Relaxed structures: Bi4P2Te5Se

Biaxial strain was applied to Bi4P2Te5Se in the (10-10) plane. Positive strain is tensile. Indices refer to the conventional cell of the ordered crystal (P3m1). The atoms and the rest of the lattice relaxed, so that the only stress is the imposed one.

Bi4P2Te5Se (P3m1), -2% biaxial strain in the (10-10) plane, relaxed in PBEsol (VASP):
{"group": "Cm", "cell": {"a": 7.368, "b": 4.102, "c": 22.454, "beta": 91.04}, "sites": [["Bi", "2a", 0.1657, 0.5, 0.2949], ["Bi", "2a", 0.1683, 0.5, 0.525], ["Bi", "2a", 0.3342, 0, 0.6943], ["Bi", "2a", 0.5, 0.5, 0.8805], ["P", "2a", 0.3343, 0, 0.4651], ["P", "2a", 0.4995, 0.5, 0.1296], ["Se", "2a", 0.0003, 0, 0.6233], ["Te", "2a", 0.1651, 0.5, 0.0675], ["Te", "2a", 0.1666, 0.5, 0.7838], ["Te", "2a", 0.3333, 0, 0.9614], ["Te", "2a", 0.3334, 0, 0.1985], ["Te", "2a", 0.4991, 0.5, 0.376]]}

Bi4P2Te5Se (P3m1), -1% biaxial strain in the (10-10) plane, relaxed in PBEsol (VASP):
{"group": "Cm", "cell": {"a": 7.305, "b": 4.144, "c": 22.682, "beta": 90.52}, "sites": [["Bi", "2a", 0.1663, 0.5, 0.2948], ["Bi", "2a", 0.1674, 0.5, 0.5248], ["Bi", "2a", 0.3337, 0, 0.6947], ["Bi", "2a", 0.5, 0.5, 0.8802], ["P", "2a", 0.3337, 0, 0.4652], ["P", "2a", 0.4999, 0.5, 0.1298], ["Se", "2a", 0.0001, 0, 0.6242], ["Te", "2a", 0.1659, 0.5, 0.0681], ["Te", "2a", 0.1666, 0.5, 0.7838], ["Te", "2a", 0.3333, 0, 0.9605], ["Te", "2a", 0.3334, 0, 0.1985], ["Te", "2a", 0.4996, 0.5, 0.3753]]}

Bi4P2Te5Se (P3m1), +1% biaxial strain in the (10-10) plane, relaxed in PBEsol (VASP):
{"group": "Cm", "cell": {"a": 7.193, "b": 4.228, "c": 23.14, "beta": 90.51}, "sites": [["Bi", "2a", 0, 0, 0.1207], ["Bi", "2a", 0.1661, 0.5, 0.4758], ["Bi", "2a", 0.1668, 0.5, 0.7056], ["Bi", "2a", 0.3331, 0, 0.3045], ["P", "2a", 0.3331, 0, 0.5342], ["P", "2a", 0.4995, 0.5, 0.8696], ["Se", "2a", 0.0001, 0, 0.3737], ["Te", "2a", 0.0003, 0, 0.6264], ["Te", "2a", 0.1669, 0.5, 0.2162], ["Te", "2a", 0.1674, 0.5, 0.9303], ["Te", "2a", 0.3334, 0, 0.0418], ["Te", "2a", 0.3334, 0, 0.8012]]}

Bi4P2Te5Se (P3m1), +2% biaxial strain in the (10-10) plane, relaxed in PBEsol (VASP):
{"group": "Cm", "cell": {"a": 7.143, "b": 4.269, "c": 23.37, "beta": 91.03}, "sites": [["Bi", "2a", 0.1673, 0.5, 0.6961], ["Bi", "2a", 0.3329, 0, 0.294], ["Bi", "2a", 0.3346, 0, 0.5239], ["Bi", "2a", 0.5, 0.5, 0.8786], ["P", "2a", 0.0007, 0, 0.131], ["P", "2a", 0.1671, 0.5, 0.4659], ["Se", "2a", 0.5, 0.5, 0.6276], ["Te", "2a", 0.1663, 0.5, 0.1992], ["Te", "2a", 0.1667, 0.5, 0.9565], ["Te", "2a", 0.332, 0, 0.0708], ["Te", "2a", 0.333, 0, 0.7839], ["Te", "2a", 0.4993, 0.5, 0.3724]]}

Bi4P2Te5Se (P3m1), +2% biaxial strain in the (10-10) plane, other dimensions held, relaxed in PBEsol (VASP):
{"group": "Cm", "cell": {"a": 7.25, "b": 4.269, "c": 23.369, "beta": 90.0}, "sites": [["Bi", "2a", 0.0017, 0, 0.8782], ["Bi", "2a", 0.1674, 0.5, 0.2938], ["Bi", "2a", 0.1675, 0.5, 0.5238], ["Bi", "2a", 0.3317, 0, 0.6961], ["P", "2a", 0.333, 0, 0.4664], ["P", "2a", 0.4973, 0.5, 0.1312], ["Se", "2a", 0.497, 0.5, 0.6283], ["Te", "2a", 0.003, 0, 0.3719], ["Te", "2a", 0.1643, 0.5, 0.0715], ["Te", "2a", 0.1672, 0.5, 0.7837], ["Te", "2a", 0.3329, 0, 0.1994], ["Te", "2a", 0.3371, 0, 0.9557]]}
